Relaxed structures: CdAs2

In CdAs2, a fraction x of the Cd atoms was replaced by Zn. Every composition used one cell of 12 atoms with 4 of these sites, and the atoms and the lattice relaxed.

CdAs2 (P-3m1), relaxed in r2SCAN (our DFT code):
{"group": "P-3m1", "cell": {"a": 3.773, "c": 5.362}, "sites": [["As", "2d", "1/3", "2/3", 0.3672], ["Cd", "1a", 0, 0, 0]]}

CdAs2 (P-3m1), relaxed in LDA (VASP):
{"group": "P-3m1", "cell": {"a": 3.711, "c": 5.238}, "sites": [["As", "2d", "1/3", "2/3", 0.6384], ["Cd", "1a", 0, 0, 0]]}

CdAs2 (P-3m1), relaxed in optPBE-vdW (VASP):
{"group": "P-3m1", "cell": {"a": 3.844, "c": 5.605}, "sites": [["As", "2d", "1/3", "2/3", 0.3746], ["Cd", "1a", 0, 0, 0]]}

CdAs2 (P-3m1), relaxed in HSE06 (our DFT code):
{"group": "P-3m1", "cell": {"a": 3.735, "c": 5.533}, "sites": [["As", "2d", "1/3", "2/3", 0.6266], ["Cd", "1a", 0, 0, 0]]}

ZnCd3As8 (P-3m1), relaxed in PBEsol (our DFT code):
{"group": "P-3m1", "cell": {"a": 7.427, "c": 5.187}, "sites": [["As", "2d", "1/3", "2/3", 0.6229], ["As", "6i", 0.1621, 0.3242, 0.3529], ["Cd", "3e", 0, 0.5, 0], ["Zn", "1a", 0, 0, 0]]}

ZnCd3As8 (P-3m1), relaxed in LDA (VASP):
{"group": "P-3m1", "cell": {"a": 7.398, "c": 5.113}, "sites": [["As", "2d", "1/3", "2/3", 0.6252], ["As", "6i", 0.1619, 0.3239, 0.3502], ["Cd", "3e", 0, 0.5, 0], ["Zn", "1a", 0, 0, 0]]}

ZnCd3As8 (P-3m1), relaxed in HSE06 (our DFT code):
{"group": "P-3m1", "cell": {"a": 7.453, "c": 5.373}, "sites": [["As", "2d", "1/3", "2/3", 0.3853], ["As", "6i", 0.164, 0.3281, 0.6376], ["Cd", "3e", 0, 0.5, 0], ["Zn", "1a", 0, 0, 0]]}

ZnCdAs4 (P2/m), relaxed in r2SCAN (our DFT code):
{"group": "P2/m", "cell": {"a": 5.094, "b": 3.735, "c": 6.482, "beta": 90.75}, "sites": [["As", "2m", 0.3719, 0, 0.6715], ["As", "2n", 0.34, 0.5, 0.1529], ["Cd", "1f", 0, 0.5, 0.5], ["Zn", "1a", 0, 0, 0]]}

ZnCdAs4 (P2/m), relaxed in PBEsol (our DFT code):
{"group": "P2/m", "cell": {"a": 5.057, "b": 3.693, "c": 6.4, "beta": 90.53}, "sites": [["As", "2m", 0.3684, 0, 0.6741], ["As", "2n", 0.3373, 0.5, 0.1535], ["Cd", "1f", 0, 0.5, 0.5], ["Zn", "1a", 0, 0, 0]]}

ZnCdAs4 (P2/m), relaxed in LDA (VASP):
{"group": "P2/m", "cell": {"a": 4.978, "b": 3.67, "c": 6.379, "beta": 90.34}, "sites": [["As", "2m", 0.3648, 0, 0.6748], ["As", "2n", 0.3331, 0.5, 0.1524], ["Cd", "1f", 0, 0.5, 0.5], ["Zn", "1a", 0, 0, 0]]}

ZnCdAs4 (P2/m), relaxed in optPBE-vdW (VASP):
{"group": "P2/m", "cell": {"a": 5.264, "b": 3.827, "c": 6.606, "beta": 90.93}, "sites": [["As", "2m", 0.376, 0, 0.6709], ["As", "2n", 0.3475, 0.5, 0.1562], ["Cd", "1f", 0, 0.5, 0.5], ["Zn", "1a", 0, 0, 0]]}

ZnCdAs4 (P2/m), relaxed in HSE06 (our DFT code):
{"group": "P2/m", "cell": {"a": 5.245, "b": 3.709, "c": 6.412, "beta": 90.76}, "sites": [["As", "2m", 0.3768, 0, 0.6709], ["As", "2n", 0.3487, 0.5, 0.1579], ["Cd", "1f", 0, 0.5, 0.5], ["Zn", "1a", 0, 0, 0]]}

Zn3CdAs8 (P-3m1), relaxed in PBEsol (our DFT code):
{"group": "P-3m1", "cell": {"a": 7.332, "c": 4.932}, "sites": [["As", "2d", "1/3", "2/3", 0.6781], ["As", "6i", 0.1724, 0.3448, 0.3532], ["Cd", "1a", 0, 0, 0], ["Zn", "3e", 0, 0.5, 0]]}

Zn3CdAs8 (P-3m1), relaxed in LDA (VASP):
{"group": "P-3m1", "cell": {"a": 7.3, "c": 4.862}, "sites": [["As", "2d", "1/3", "2/3", 0.3176], ["As", "6i", 0.1729, 0.3458, 0.6501], ["Cd", "1a", 0, 0, 0], ["Zn", "3e", 0, 0.5, 0]]}

Zn3CdAs8 (P-3m1), relaxed in HSE06 (our DFT code):
{"group": "P-3m1", "cell": {"a": 7.371, "c": 5.118}, "sites": [["As", "2d", "1/3", "2/3", 0.6647], ["As", "6i", 0.1704, 0.3409, 0.3648], ["Cd", "1a", 0, 0, 0], ["Zn", "3e", 0, 0.5, 0]]}

ZnAs2 (P-3m1), relaxed in LDA (VASP):
{"group": "P-3m1", "cell": {"a": 3.62, "c": 4.766}, "sites": [["As", "2d", "1/3", "2/3", 0.3361], ["Zn", "1a", 0, 0, 0]]}

ZnAs2 (P-3m1), relaxed in optPBE-vdW (VASP):
{"group": "P-3m1", "cell": {"a": 3.776, "c": 4.986}, "sites": [["As", "2d", "1/3", "2/3", 0.3489], ["Zn", "1a", 0, 0, 0]]}

ZnAs2 (P-3m1), relaxed in HSE06 (our DFT code):
{"group": "P-3m1", "cell": {"a": 3.654, "c": 4.984}, "sites": [["As", "2d", "1/3", "2/3", 0.3502], ["Zn", "1a", 0, 0, 0]]}
